Mo3Rh2Cu3 (R32)

This crystal was built from Mo3Ir2Cu3 (R32; itself made from Mo3Ir by substitution) by replacing Ir by Rh.

Our DFT code relaxed the cell in r2SCAN, with our DFT code's soft PAW datasets, plane waves to 500 eV, Gaussian smearing of 0.1 eV. A copy was also relaxed with the hybrid HSE06 (our DFT code) and the machine-learned potential MACE-MPA-0.

Computing times, on virtual CPUs of a shared AMD EPYC server
Method | k-points | One run
r2SCAN (our DFT code) | 8×8×8 | 78 s on 1 CPU
r2SCAN (VASP) | 8×8×8 | not given
r2SCAN-L (VASP) | 8×8×8 | not given
r2SCAN+rVV10 (our DFT code) | 8×8×8 | 62 s on 1 CPU
HSE06 (our DFT code) | 7×7×7 | 63 s on 6 CPUs
MACE-MPA-0 | n/a | under 1 s on 1 CPU
PBEsol+DMFT (w2dynamics) | 8×8×8 | not given
One run is the wall time to compute the 8-atom cell from scratch, at fixed geometry with those k-points, plus any analysis of its bands, orbitals and charges, which differs between methods. DMFT's k-points and times are for primitive cells, which can have fewer atoms, and one run covers its bands and all the iterations of its loop.

HSE06 tends to make a metal's bands too wide and its moments too large, so a GGA is often nearer to measurement. The density of states is a broadened average over interpolated bands, and can be 20% or more from the value at the Fermi level itself.

Formation energy (eV/atom): r2SCAN gives 0.166, HSE06 gives 0.211, MACE-MPA-0 gives 0.171
Volume per atom (Å³): r2SCAN gives 13.87, HSE06 gives 13.81, MACE-MPA-0 gives 14.27
Bulk modulus (GPa): MACE-MPA-0 gives 222
Density of states at E_F (states/eV per atom): r2SCAN gives 0.73, HSE06 gives 0.55

It has no band gap in r2SCAN, and the states at the Fermi level are mainly Mo d and Rh d. It has none in HSE06 either. Dynamical mean-field theory (PBEsol+DMFT in w2dynamics; U = 3.2 eV and J = 0.53 eV on Mo d; U = 4.5 eV and J = 0.67 eV on Rh d) describes the paramagnet at 600 K. Such results depend on U and J. The paramagnet is a Fermi liquid. It has a mass enhancement of 1.1 and no large unscreened d moment.

At 0 K, MACE-MPA-0 finds no imaginary vibration in a supercell of 64 atoms. In r2SCAN it is unstable against its elements.

The crystal is trigonal (R32). Its primitive cell in extended XYZ format, in Å:
8
Lattice="3.5919 2.0738 2.4823 -3.5919 2.0738 2.4823 0 -4.1476 2.4823" pbc="T T T"
Cu -1.05 -2.33 2.482
Cu 2.542 0.256 2.482
Cu -1.493 2.074 2.482
Mo 1.031 -1.785 3.724
Mo 1.031 1.785 3.724
Mo -2.061 0 3.724
Rh 0 0 1.771
Rh 0 0 5.676